BaMoO2S (P4/mmm)

BaMoO2S was built from SrTiO2S (P4/mmm; itself made from SrTiO3 by substitution) by replacing Ti by Mo, then replacing Sr by Ba.

PBEsol: plane-wave DFT (VASP), gave the structure
MACE-MPA-0: machine-learned potential, relaxed for itself

Computing times, on virtual CPUs of a shared server
Method | k-points | One run
PBEsol (VASP) | 10×10×8 | 2.1 min on 1 CPU
r2SCAN (VASP) | 10×10×8 | 4 min on 2 CPUs
MACE-MPA-0 | n/a | under 1 s on 1 CPU
One run is the wall time to compute the 5-atom cell from scratch, at fixed geometry with those k-points, plus any analysis of its bands, orbitals and charges, which differs between methods.

A machine-learned potential finds that this structure, once disturbed, distorts and gains at least 43 meV per atom. The density of states is a broadened average over interpolated bands, and can be 20% or more from the value at the Fermi level itself. The formation energy's elemental references include the S8 molecule.

data_BaMoO2S
_symmetry_space_group_name_H-M 'P4/mmm'
_symmetry_Int_Tables_number 123
_cell_length_a 4.102
_cell_length_b 4.102
_cell_length_c 4.724
_cell_angle_alpha 90
_cell_angle_beta 90
_cell_angle_gamma 90
loop_
_atom_site_label
_atom_site_fract_x
_atom_site_fract_y
_atom_site_fract_z
O1 0 0.5 0.5
S1 0.5 0.5 0
Mo1 0.5 0.5 0.5
Ba1 0 0 0

Property | Method and value
Formation energy (eV/atom) | PBEsol gives −1.867
Volume per atom (Å³) | PBEsol gives 15.90, MACE-MPA-0 gives 17.95
Bulk modulus (GPa) | MACE-MPA-0 gives 90
Density of states at E_F (states/eV per atom) | PBEsol gives 0.45

It has no band gap in PBEsol, and the states at the Fermi level are mainly Mo d.

At 0 K, MACE-MPA-0 finds it unstable, with imaginary vibration at the zone centre (down to 193i cm⁻¹).